Crystal record: SnIn2Te4 (I-4m2)

SnIn2Te4 was derived from SnSb2Se4 (I-4m2; itself made from GeSb2Te4 by substitution) by replacing Se by Te, then replacing Sb by In.

Method
VASP relaxed the cell in r2SCAN, with PBE PAW potentials (In_d, Sn_d, Te), a 450 eV cutoff, Gaussian smearing of 0.1 eV. That geometry also served for LDA (GPAW). A copy was also relaxed with PBEsol (VASP) and the machine-learned potential PET-OMAD-S.

Computing times, on virtual CPUs of a shared Intel Xeon server
Method | k-points | One run
r2SCAN (VASP) | 8×8×8 | not given
PBEsol (VASP) | 8×8×8 | not given
LDA (GPAW) | 8×8×8 | 4.5 min on 2 CPUs
LAK (VASP) | 8×8×8 | not given
HSEsol (VASP) | 4×4×4 | not given
PET-OMAD-S | n/a | under 1 s on 1 CPU
One run is the wall time to compute the 7-atom cell from scratch, at fixed geometry with those k-points, plus any analysis of its bands, orbitals and charges, which differs between methods.

A machine-learned potential finds that this structure, once disturbed, distorts and gains at least 58 meV per atom. The density of states is a broadened average over interpolated bands, and can be 20% or more from the value at the Fermi level itself.

Structure
data_SnIn2Te4
_symmetry_space_group_name_H-M 'I-4m2'
_symmetry_Int_Tables_number 119
_cell_length_a 6.161
_cell_length_b 6.161
_cell_length_c 11.903
_cell_angle_alpha 90
_cell_angle_beta 90
_cell_angle_gamma 90
loop_
_atom_site_label
_atom_site_fract_x
_atom_site_fract_y
_atom_site_fract_z
Te1 0.5 0 0.0024
Te2 0 0 0.2533
Sn1 0 0 0
In1 0 0 0.5
In2 0.5 0 0.25

Properties
Method | Formation energy (eV/atom) | Volume per atom (Å³) | Density of states at E_F (states/eV per atom)
r2SCAN | −0.261 | 32.28 | 0.38
PBEsol | −0.175 | 31.16 | 0.44
PET-OMAD-S | −0.180 | 31.23 | n/a
LDA | n/a | n/a | 0.51

It has no band gap in r2SCAN, and the states at the Fermi level are mainly Te p.

Stability
At 0 K, PET-OMAD-S finds it unstable, with imaginary vibration at the zone centre (down to 42i cm⁻¹).